Relaxed structures: MgCNi3

The amount of Li in MgCNi3 was varied, by putting it in place of one Mg atom in cells of 40 and 20 atoms. In each cell the atoms and the lattice relaxed.

Li substituting for Mg in MgCNi3 (Pm-3m), 12.5% Li, relaxed in PBEsol (VASP):
{"group": "Pm-3m", "cell": {"a": 7.531}, "sites": [["C", "8g", 0.2496, 0.2496, 0.2496], ["Li", "1a", 0, 0, 0], ["Mg", "1b", 0.5, 0.5, 0.5], ["Mg", "3c", 0, 0.5, 0.5], ["Mg", "3d", 0, 0, 0.5], ["Ni", "12i", 0, 0.2445, 0.2445], ["Ni", "12j", 0.2519, 0.2519, 0.5]]}

Li substituting for Mg in MgCNi3 (Pm-3m), 25% Li, relaxed in PBEsol (VASP):
{"group": "Im-3m", "cell": {"a": 7.514}, "sites": [["C", "8c", 0.25, 0.25, 0.25], ["Li", "2a", 0, 0, 0], ["Mg", "6b", 0, 0, 0.5], ["Ni", "24h", 0, 0.2444, 0.2444]]}
